Relaxed structures: Ti6GaAl5

In Ti6GaAl5, every Ti atom was replaced by V or Zr. Each began in the structure of Ti6GaAl5, and the atoms and the lattice relaxed within its symmetry.

Zr6GaAl5 (C2/m), held on the lattice of Ti6GaAl5, relaxed in PBEsol:
{"group": "C2/m", "cell": {"a": 7.902, "b": 8.036, "c": 6.237, "beta": 108.41}, "sites": [["Al", "2d", 0, 0.5, 0.5], ["Al", "4i", 0.1652, 0.5, 0.166], ["Al", "4i", 0.1678, 0, 0.1663], ["Ga", "2c", 0, 0, 0.5], ["Zr", "4f", 0.25, 0.25, 0.5], ["Zr", "8j", 0.0832, 0.2494, 0.8329]]}
